Relaxed structures: ZrTi5N6

Biaxial strain was applied to ZrTi5N6 in the (001) plane. Positive strain is tensile. Indices refer to the conventional cell of the ordered crystal (C2/m). On the cubic axes of the simpler crystal in which Zr and Ti aren't told apart, (001) is of the type {111}. The atoms and the rest of the lattice relaxed, so that the only stress is the imposed one.

ZrTi5N6 (C2/m), relaxed in r2SCAN (VASP):
{"group": "C2/m", "cell": {"a": 5.276, "b": 9.142, "c": 5.275, "beta": 109.5}, "sites": [["N", "4i", 0.243, 0.5, 0.2556], ["N", "8j", 0.2438, 0.3293, 0.7438], ["Ti", "2d", 0, 0.5, 0.5], ["Ti", "4g", 0, 0.3325, 0], ["Ti", "4h", 0, 0.17, 0.5], ["Zr", "2a", 0, 0, 0]]}

ZrTi5N6 (C2/m), -2% biaxial strain in the (001) plane, relaxed in r2SCAN (VASP):
{"group": "C2/m", "cell": {"a": 5.17, "b": 8.959, "c": 5.332, "beta": 108.92}, "sites": [["N", "4i", 0.2434, 0.5, 0.2563], ["N", "8j", 0.2434, 0.3292, 0.7429], ["Ti", "2d", 0, 0.5, 0.5], ["Ti", "4g", 0, 0.3327, 0], ["Ti", "4h", 0, 0.1688, 0.5], ["Zr", "2a", 0, 0, 0]]}

ZrTi5N6 (C2/m), -2% biaxial strain in the (001) plane, relaxed in PBE (VASP):
{"group": "C2/m", "cell": {"a": 5.182, "b": 8.978, "c": 5.345, "beta": 108.91}, "sites": [["N", "4i", 0.2433, 0.5, 0.256], ["N", "8j", 0.2433, 0.3292, 0.7429], ["Ti", "2d", 0, 0.5, 0.5], ["Ti", "4g", 0, 0.3328, 0], ["Ti", "4h", 0, 0.1685, 0.5], ["Zr", "2a", 0, 0, 0]]}

ZrTi5N6 (C2/m), -1% biaxial strain in the (001) plane, relaxed in r2SCAN (VASP):
{"group": "C2/m", "cell": {"a": 5.223, "b": 9.05, "c": 5.304, "beta": 109.22}, "sites": [["N", "4i", 0.2432, 0.5, 0.2559], ["N", "8j", 0.2436, 0.3292, 0.7434], ["Ti", "2d", 0, 0.5, 0.5], ["Ti", "4g", 0, 0.3326, 0], ["Ti", "4h", 0, 0.1694, 0.5], ["Zr", "2a", 0, 0, 0]]}

ZrTi5N6 (C2/m), -1% biaxial strain in the (001) plane, relaxed in PBE (VASP):
{"group": "C2/m", "cell": {"a": 5.235, "b": 9.07, "c": 5.316, "beta": 109.21}, "sites": [["N", "4i", 0.2431, 0.5, 0.2558], ["N", "8j", 0.2435, 0.3292, 0.7433], ["Ti", "2d", 0, 0.5, 0.5], ["Ti", "4g", 0, 0.3328, 0], ["Ti", "4h", 0, 0.1691, 0.5], ["Zr", "2a", 0, 0, 0]]}

ZrTi5N6 (C2/m), +1% biaxial strain in the (001) plane, relaxed in r2SCAN (VASP):
{"group": "C2/m", "cell": {"a": 5.329, "b": 9.233, "c": 5.247, "beta": 109.79}, "sites": [["N", "4i", 0.2428, 0.5, 0.2553], ["N", "8j", 0.2439, 0.3293, 0.7443], ["Ti", "2d", 0, 0.5, 0.5], ["Ti", "4g", 0, 0.3325, 0], ["Ti", "4h", 0, 0.1707, 0.5], ["Zr", "2a", 0, 0, 0]]}

ZrTi5N6 (C2/m), +1% biaxial strain in the (001) plane, relaxed in PBE (VASP):
{"group": "C2/m", "cell": {"a": 5.341, "b": 9.253, "c": 5.258, "beta": 109.8}, "sites": [["N", "4i", 0.2427, 0.5, 0.2551], ["N", "8j", 0.2438, 0.3292, 0.7442], ["Ti", "2d", 0, 0.5, 0.5], ["Ti", "4g", 0, 0.3328, 0], ["Ti", "4h", 0, 0.1703, 0.5], ["Zr", "2a", 0, 0, 0]]}

ZrTi5N6 (C2/m), +2% biaxial strain in the (001) plane, relaxed in r2SCAN (VASP):
{"group": "C2/m", "cell": {"a": 5.381, "b": 9.325, "c": 5.219, "beta": 110.07}, "sites": [["N", "4i", 0.2425, 0.5, 0.2549], ["N", "8j", 0.2442, 0.3293, 0.7448], ["Ti", "2d", 0, 0.5, 0.5], ["Ti", "4g", 0, 0.3326, 0], ["Ti", "4h", 0, 0.1715, 0.5], ["Zr", "2a", 0, 0, 0]]}

ZrTi5N6 (C2/m), +2% biaxial strain in the (001) plane, relaxed in PBE (VASP):
{"group": "C2/m", "cell": {"a": 5.394, "b": 9.344, "c": 5.23, "beta": 110.08}, "sites": [["N", "4i", 0.2425, 0.5, 0.2548], ["N", "8j", 0.244, 0.3293, 0.7447], ["Ti", "2d", 0, 0.5, 0.5], ["Ti", "4g", 0, 0.3328, 0], ["Ti", "4h", 0, 0.1711, 0.5], ["Zr", "2a", 0, 0, 0]]}

ZrTi5N6 (C2/m), +2% biaxial strain in the (001) plane, other dimensions held, relaxed in r2SCAN (VASP):
{"group": "C2/m", "cell": {"a": 5.381, "b": 9.325, "c": 5.287, "beta": 109.87}, "sites": [["N", "4i", 0.2428, 0.5, 0.2548], ["N", "8j", 0.2443, 0.3295, 0.7446], ["Ti", "2d", 0, 0.5, 0.5], ["Ti", "4g", 0, 0.3324, 0], ["Ti", "4h", 0, 0.1716, 0.5], ["Zr", "2a", 0, 0, 0]]}

ZrTi5N6 (C2/m), +2% biaxial strain in the (001) plane, other dimensions held, relaxed in PBE (VASP):
{"group": "C2/m", "cell": {"a": 5.394, "b": 9.344, "c": 5.299, "beta": 109.87}, "sites": [["N", "4i", 0.2428, 0.5, 0.2546], ["N", "8j", 0.2441, 0.3294, 0.7445], ["Ti", "2d", 0, 0.5, 0.5], ["Ti", "4g", 0, 0.3328, 0], ["Ti", "4h", 0, 0.1712, 0.5], ["Zr", "2a", 0, 0, 0]]}
